Relaxed structures: Fe2Si

Hydrostatic pressure was applied to Fe2Si. The atoms and the lattice relaxed at each pressure.

Fe2Si (P63/mmc), at 1.5 GPa, spin-polarized, relaxed in PBEsol (GPAW):
{"group": "P6_3/mmc", "cell": {"a": 3.961, "c": 4.815}, "sites": [["Fe", "2a", 0, 0, 0], ["Fe", "2c", "1/3", "2/3", 0.25], ["Si", "2d", "1/3", "2/3", 0.75]]}

Fe2Si (P63/mmc), at 3 GPa, spin-polarized, relaxed in PBEsol (GPAW):
{"group": "P6_3/mmc", "cell": {"a": 3.952, "c": 4.802}, "sites": [["Fe", "2a", 0, 0, 0], ["Fe", "2c", "1/3", "2/3", 0.25], ["Si", "2d", "1/3", "2/3", 0.75]]}

Fe2Si (P63/mmc), at 6 GPa, spin-polarized, relaxed in PBEsol (GPAW):
{"group": "P6_3/mmc", "cell": {"a": 3.937, "c": 4.778}, "sites": [["Fe", "2a", 0, 0, 0], ["Fe", "2c", "1/3", "2/3", 0.25], ["Si", "2d", "1/3", "2/3", 0.75]]}
